Monoclinic LuLi3Ag2 from first principles

This crystal was derived from ScAg5 (C2/m) by replacing Sc by Lu, then replacing 60% of the Ag by Li in an ordered pattern.

Structure relaxed by r2SCAN in our DFT code. Relaxed separately: the hybrid HSE06 (our DFT code), PBEsol (our DFT code) and the machine-learned potential PET-OMAD-S.

Computing times, on virtual CPUs of a shared AMD EPYC server
Method | k-points | One run
r2SCAN (our DFT code) | 10×10×7 | 1.7 min on 1 CPU
r2SCAN (VASP) | 10×10×7 | not given
PBEsol (our DFT code) | 10×10×7 | 78 s on 1 CPU
r2SCAN+D3(BJ)+SOC (our DFT code) | 10×10×7 | 2.2 min on 2 CPUs
HSE06 (our DFT code) | 8×8×6 | 76 s on 6 CPUs
PET-OMAD-S | n/a | under 1 s on 1 CPU
One run is the wall time to compute the 6-atom cell from scratch, at fixed geometry with those k-points, plus any analysis of its bands, orbitals and charges, which differs between methods.

The cell's proportions changed by 44% as it relaxed. Relaxed with r2SCAN (VASP) in place of r2SCAN (our DFT code), this cell has proportions that differ by 4%, so its geometry is uncertain. HSE06 tends to make a metal's bands too wide and its moments too large, so a GGA is often nearer to measurement. The density of states is a broadened average over interpolated bands, and can be 20% or more from the value at the Fermi level itself.

data_LuLi3Ag2
_symmetry_space_group_name_H-M 'C2/m'
_symmetry_Int_Tables_number 12
_cell_length_a 10.341
_cell_length_b 3.422
_cell_length_c 6.888
_cell_angle_alpha 90
_cell_angle_beta 109.64
_cell_angle_gamma 90
loop_
_atom_site_label
_atom_site_fract_x
_atom_site_fract_y
_atom_site_fract_z
Lu1 0 0 0
Li1 0 0 0.5
Li2 0.3171 0 0.2096
Ag1 0.3429 0 0.651

Property | r2SCAN | HSE06 | PBEsol | PET-OMAD-S
Formation energy (eV/atom) | −0.072 | −0.086 | −0.087 | −0.111
Volume per atom (Å³) | 19.13 | 19.66 | 18.53 | 18.46
Bulk modulus (GPa) | n/a | n/a | 41 | 41
Density of states within 0.4 eV of E_F (states/eV per atom) | 0.50 | 0.46 | 0.53 | n/a
Shear modulus (GPa) | n/a | n/a | 15 | 18
Debye temperature from elasticity (K) | n/a | n/a | 199 | 215

It has no band gap in r2SCAN. It has none in HSE06 either.

At 0 K, PBEsol finds no imaginary vibration at the zone centre.